Relaxed structures: W3Si5C8

In W3Si5C8, one C atom in 16 (site 6 of 8) was replaced by N or Sn. All runs used one cell of 32 atoms, in which the atoms and the lattice relaxed.

W3Si5C8 (Pm), relaxed in HSE06:
{"group": "Pm", "cell": {"a": 5.589, "b": 3.074, "c": 10.504, "beta": 92.2}, "sites": [["C", "1a", 0.013, 0, 0.9972], ["C", "1a", 0.2807, 0, 0.2634], ["C", "1a", 0.6908, 0, 0.748], ["C", "1a", 0.9556, 0, 0.4887], ["C", "1b", 0.1865, 0.5, 0.7635], ["C", "1b", 0.4909, 0.5, 0.5084], ["C", "1b", 0.5353, 0.5, 0.9879], ["C", "1b", 0.8252, 0.5, 0.2311], ["Si", "1a", 0.0205, 0, 0.8148], ["Si", "1a", 0.6563, 0, 0.5641], ["Si", "1a", 0.9568, 0, 0.3121], ["Si", "1b", 0.5267, 0.5, 0.8095], ["Si", "1b", 0.85, 0.5, 0.054], ["W", "1a", 0.3487, 0, 0.0766], ["W", "1b", 0.1665, 0.5, 0.5692], ["W", "1b", 0.4963, 0.5, 0.3074]]}

N substituting for C (site 6 of 8) in W3Si5C8 (Pm), 1 in 16, relaxed in r2SCAN:
32
Lattice="0 6.1408 0 5.6324 -3.0704 0.1435 -0.2596 3.0704 -10.4656" pbc="T T T"
Si 0.559 3.063 -9.877
Si 0.559 6.148 -9.877
W 3.305 4.606 -9.556
W 3.41 1.535 -9.543
C 0.821 3.103 -8.026
C 0.821 6.108 -8.026
C 4.086 4.606 -7.637
C 3.809 1.535 -7.545
W 2.702 3.214 -7.203
Si 0.027 4.606 -7.164
W 2.702 5.997 -7.203
Si 0.185 7.676 -7.238
C 0.31 1.535 -5.416
C 0.046 4.606 -5.267
C 2.751 -0.037 -5.032
C 2.751 3.107 -5.032
Si 1.767 4.606 -4.586
Si 1.902 1.535 -4.511
W 4.608 -0.216 -4.407
W 4.608 3.287 -4.407
C 1.663 1.535 -2.597
N 1.65 4.606 -2.587
C 4.502 0 -2.362
C 4.502 3.07 -2.362
Si 2.601 0.007 -1.913
Si 2.601 3.064 -1.913
Si 5.435 -1.535 -1.803
Si 5.403 1.535 -1.75
C 2.551 -0.035 -0.089
C 2.551 3.106 -0.089
C 5.515 -1.535 0.116
C 5.52 1.535 0.133

N substituting for C (site 6 of 8) in W3Si5C8 (Pm), 1 in 16, relaxed in PBEsol:
32
Lattice="0 6.1254 0 5.6054 -3.0627 0.146 -0.2633 3.0627 -10.457" pbc="T T T"
Si 0.552 3.062 -9.874
Si 0.552 6.126 -9.874
W 3.311 4.594 -9.576
W 3.382 1.531 -9.515
C 0.817 3.098 -8.028
C 0.817 6.09 -8.028
C 4.031 4.594 -7.664
C 3.784 1.531 -7.521
W 2.667 3.192 -7.162
W 2.667 5.996 -7.162
Si 0.172 7.657 -7.237
Si 0.026 4.594 -7.149
C 0.26 1.531 -5.405
C 0.03 4.594 -5.241
C 2.722 -0.03 -5.028
C 2.722 3.093 -5.028
Si 1.867 1.531 -4.497
Si 1.758 4.594 -4.546
W 4.583 -0.175 -4.417
W 4.583 3.237 -4.417
C 1.659 1.531 -2.586
N 1.647 4.594 -2.588
C 4.492 -0.004 -2.376
C 4.492 3.066 -2.376
Si 2.607 0.008 -1.914
Si 2.607 3.055 -1.914
Si 5.423 -1.531 -1.792
Si 5.388 1.531 -1.762
C 2.567 -0.042 -0.08
C 2.567 3.105 -0.08
C 5.486 -1.531 0.117
C 5.496 1.531 0.117

N substituting for C (site 6 of 8) in W3Si5C8 (Pm), 1 in 16, relaxed in HSE06:
32
Lattice="0 6.1253 0 5.6239 -3.0627 0.1484 -0.269 3.0627 -10.4384" pbc="T T T"
C 5.23 4.594 -10.289
Si 0.544 3.051 -9.844
Si 0.544 6.137 -9.844
W 3.397 1.531 -9.517
W 3.267 4.594 -9.516
C 0.836 3.095 -8.002
C 0.836 6.093 -8.002
C 4.098 4.594 -7.61
C 3.806 1.531 -7.531
W 2.71 3.215 -7.186
W 2.71 5.973 -7.186
Si 0.194 7.657 -7.215
Si 0.033 4.594 -7.144
C 0.315 1.531 -5.397
C 0.045 4.594 -5.258
C 2.746 -0.039 -5.015
C 2.746 3.102 -5.015
Si 1.756 4.594 -4.577
Si 1.901 1.531 -4.497
W 4.593 -0.228 -4.391
W 4.593 3.29 -4.391
C 1.646 1.531 -2.589
N 1.631 4.594 -2.58
C 4.483 0.002 -2.353
C 4.483 3.061 -2.353
Si 2.582 0.004 -1.911
Si 2.582 3.058 -1.911
Si 5.413 -1.531 -1.8
Si 5.387 1.531 -1.738
C 2.538 -0.035 -0.092
C 2.538 3.098 -0.092
C 5.494 -1.531 0.124

Sn substituting for C (site 6 of 8) in W3Si5C8 (Pm), 1 in 16, relaxed in r2SCAN:
32
Lattice="0 6.3655 0 5.8967 -3.1827 0.0351 -0.068 3.1827 -10.2507" pbc="T T T"
C 5.796 4.774 -10.088
C 2.585 3.1 -9.974
C 2.585 6.448 -9.974
W 3.703 4.774 -9.652
Si 0.737 3.168 -9.56
Si 0.737 6.38 -9.56
W 3.836 1.591 -9.507
C 0.848 3.183 -7.699
C 0.848 6.366 -7.699
C 4.155 1.591 -7.51
W 2.975 3.224 -7.481
C 4.224 4.774 -7.501
W 2.975 6.324 -7.481
Si 0.071 4.774 -7.096
Si 0.101 7.957 -6.965
C 2.96 0.102 -5.27
C 2.96 3.081 -5.27
C 0.196 4.774 -5.263
C 0.127 1.591 -5.078
Si 2.105 4.774 -5.127
W 4.811 0.169 -4.467
Si 1.966 1.591 -4.545
W 4.811 3.013 -4.467
C 1.858 1.591 -2.594
Sn 1.936 4.774 -2.571
C 4.863 0.002 -2.425
C 4.863 3.181 -2.425
Si 5.871 -1.591 -1.87
Si 5.532 1.591 -1.664
Si 3.086 0.372 -1.638
Si 3.086 2.811 -1.638
C 0.021 1.591 -0.01

Sn substituting for C (site 6 of 8) in W3Si5C8 (Pm), 1 in 16, relaxed in PBEsol:
32
Lattice="0 6.3524 0 5.9197 -3.1762 0.0614 -0.115 3.1762 -10.0865" pbc="T T T"
C -0.1 7.94 -9.951
C 2.57 3.101 -9.788
C 2.57 6.427 -9.788
W 3.745 4.764 -9.452
W 3.84 1.588 -9.363
Si 0.723 3.174 -9.409
Si 0.723 6.354 -9.409
C 0.803 3.194 -7.547
C 0.803 6.335 -7.547
C 4.099 1.588 -7.366
W 2.928 3.228 -7.353
W 2.928 6.3 -7.353
C 4.214 4.764 -7.331
Si -0.026 4.764 -6.962
Si 0.074 7.94 -6.877
Si 2.031 4.764 -5.213
C 2.921 0.091 -5.135
C 2.921 3.085 -5.135
C 0.089 4.764 -5.081
C 0.124 1.588 -4.99
W 4.809 0.026 -4.41
Si 1.976 1.588 -4.439
W 4.809 3.15 -4.41
Sn 1.906 4.764 -2.608
C 1.879 1.588 -2.512
C 4.884 -0.019 -2.393
C 4.884 3.195 -2.393
Si 0.002 1.588 -1.875
Si 3.102 0.346 -1.572
Si 5.502 1.588 -1.603
Si 3.102 2.83 -1.572
C 0.051 1.588 -0.004
